Computed properties of CuAsO4 (I-4)

The starting structure is a calculated one from the Alexandria database (agm002173154).

Method
VASP relaxed the cell in r2SCAN, with PBE PAW potentials (O, Cu, As), a 520 eV cutoff, Gaussian smearing of 0.02 eV. That geometry also served for the hybrid HSE06 (VASP). A copy was also relaxed with PBEsol (VASP).

Computing times, on virtual CPUs of a shared AMD EPYC server
Method | k-points | One run
r2SCAN (VASP) | 6×6×6 | not given
PBEsol (VASP) | 6×6×6 | not given
LAK (VASP) | 6×6×6 | not given
mTASK (VASP) | 6×6×6 | not given
HSE06 (VASP) | 4×4×4 | not given
r2SCANh (VASP) | 4×4×4 | not given
PBEsol+DMFT (w2dynamics) | 10×10×10 | 14 min on 8 CPUs
One run is the wall time to compute the 6-atom cell from scratch, at fixed geometry with those k-points, plus any analysis of its bands, orbitals and charges, which differs between methods. DMFT's k-points and times are for primitive cells, which can have fewer atoms, and one run covers its bands and all the iterations of its loop.

For the thermal conductivity, force constants were fitted to randomly displaced supercells, with k-meshes of their own, for the phonons' Boltzmann equation with three-phonon, four-phonon and isotope scattering. The crystal is perfect, ordered and at its 0 K volume, and conduction and scattering by electrons are left out. With r2SCAN or PBEsol, half of about 90 measured crystals came within a fifth and nine in ten within a factor of 2, not counting the softest and most anharmonic, for which no value is given. Where no program gave Born charges under r2SCAN, PBEsol's were used, which in eleven tests changed a value by up to 4%. A learned potential lacks long-range dipole forces, and is typically 10 to 25% from DFT.

Structure
Tetragonal, I-4 (No. 82), with a = 5.635 Å, c = 4.841 Å
O 8g (0.706, 0.134, 0.043)
Cu 2a (0, 0, 0)
As 2d (1/2, 0, 1/4)

Stability
At 0 K, r2SCAN finds no imaginary vibration at the zone centre.

Properties
Method | Band gap (eV) | Formation energy (eV/atom) | Volume per atom (Å³) | Mean lattice thermal conductivity at 300 K (W/(m K))
r2SCAN | 0.91 | −0.913 | 12.81 | 12.8
HSE06 | 2.29 | n/a | n/a | n/a
PBEsol | 0.64 | −0.820 | 12.88 | n/a

In r2SCAN the gap is indirect; the valence edge is mainly O p; the conduction edge is mainly Cu d and O p. In GPAW, PBEsol gives a formation energy of −0.751 eV/atom (while in VASP it gives −0.820 eV/atom). Dynamical mean-field theory (PBEsol+DMFT in w2dynamics; U = 9.4 eV and J = 0.98 eV on Cu d; a static U of 2 eV on As p and 8 eV on O p) describes the paramagnet at 600 K. Such results depend on U and J, and a gap is typically 0.6 eV off. The paramagnet is an insulator, whose states are 24% Cu d just below the gap and 34% just above. It has a gap of about 1.3 eV and no large unscreened d moment.